Relaxed structures: CoAgCu6

In CoAgCu6, one Co atom in 4 was replaced by Fe or Ni. All runs used one cell of 32 atoms, in which the atoms and the lattice relaxed.

CoAgCu6 (P4/mmm), spin-polarized, relaxed in PBEsol:
{"group": "P4/mmm", "cell": {"a": 3.64, "c": 7.19}, "sites": [["Ag", "1a", 0, 0, 0], ["Co", "1b", 0, 0, 0.5], ["Cu", "1c", 0.5, 0.5, 0], ["Cu", "1d", 0.5, 0.5, 0.5], ["Cu", "4i", 0, 0.5, 0.2644]]}

Fe substituting for Co in CoAgCu6 (P4/mmm), 1 in 4, spin-polarized, relaxed in PBEsol:
{"group": "I4/mmm", "cell": {"a": 7.287, "c": 14.399}, "sites": [["Ag", "4d", 0, 0.5, 0.25], ["Ag", "4e", 0, 0, 0.2494], ["Co", "2b", 0, 0, 0.5], ["Co", "4c", 0, 0.5, 0], ["Cu", "8f", 0.25, 0.25, 0.25], ["Cu", "8h", 0.2493, 0.2493, 0.5], ["Cu", "16n", 0, 0.2492, 0.3821], ["Cu", "16n", 0, 0.2517, 0.1181], ["Fe", "2a", 0, 0, 0]]}

Ni substituting for Co in CoAgCu6 (P4/mmm), 1 in 4, spin-polarized, relaxed in PBEsol:
{"group": "I4/mmm", "cell": {"a": 7.27, "c": 14.41}, "sites": [["Ag", "4d", 0, 0.5, 0.25], ["Ag", "4e", 0, 0, 0.2501], ["Co", "2b", 0, 0, 0.5], ["Co", "4c", 0, 0.5, 0], ["Cu", "8f", 0.25, 0.25, 0.25], ["Cu", "8h", 0.2497, 0.2497, 0.5], ["Cu", "16n", 0, 0.2497, 0.1178], ["Cu", "16n", 0, 0.2503, 0.3821], ["Ni", "2a", 0, 0, 0]]}
